RbNaPtC2 (P3m1)

This crystal was built from RbKPtC2 (P3m1) by replacing K by Na.

Method
HSE06: hybrid DFT (VASP), gave the structure
r2SCAN: meta-GGA DFT (VASP), relaxed for itself
PET-MAD-S 1.6: machine-learned potential, relaxed for itself

Computing times, on virtual CPUs of a shared Intel Xeon server
Method | k-points | One run
HSE06 (VASP) | 5×5×5 | not given
r2SCAN (VASP) | 5×5×5 | not given
rSCAN (GPAW) | 5×5×5 | 93 s on 2 CPUs
TM (VASP) | 5×5×5 | not given
G0W0@r2SCAN (VASP) | 4×4×4 | not given
evGW0@r2SCAN (VASP) | 3×3×2 | not given
PET-MAD-S 1.6 | n/a | under 1 s on 1 CPU
One run is the wall time to compute the 5-atom cell from scratch, at fixed geometry with those k-points, plus any analysis of its bands, orbitals and charges, which differs between methods.

Spin-orbit coupling is left out of the properties listed below, though the crystal holds Pt. The formation energy's elemental references include diamond-cubic C.

Properties
Property | HSE06 | r2SCAN | PET-MAD-S 1.6
Band gap (eV) | 1.32 | 0.74 | n/a
Formation energy (eV/atom) | −0.073 | −0.141 | −0.122
Volume per atom (Å³) | 23.54 | 23.26 | 23.28
Bulk modulus (GPa) | n/a | n/a | 43
Harmonic-mean electron mass (m_e) | n/a | 0.226 | n/a
Shear modulus (GPa) | n/a | n/a | 17

In HSE06 the gap is direct. The self-consistent evGW0@r2SCAN in the program VASP gives a band gap of 1.13 eV. Local-orbital LDA in the program SIESTA disagrees on the formation energy, giving 0.099 eV/atom. TM in the program VASP disagrees on the formation energy, giving 0.075 eV/atom.

Stability
At 0 K, PBEsol in the program Quantum ESPRESSO finds no imaginary vibration at the zone centre.

Structure
data_RbNaPtC2
_symmetry_space_group_name_H-M 'P3m1'
_symmetry_Int_Tables_number 156
_cell_length_a 5.115
_cell_length_b 5.115
_cell_length_c 5.195
_cell_angle_alpha 90
_cell_angle_beta 90
_cell_angle_gamma 120
loop_
_atom_site_label
_atom_site_fract_x
_atom_site_fract_y
_atom_site_fract_z
C1 0 0 0.0661
C2 0 0 0.3088
Na1 0.6667 0.3333 0.5166
Rb1 0.3333 0.6667 0.0425
Pt1 0 0 0.6863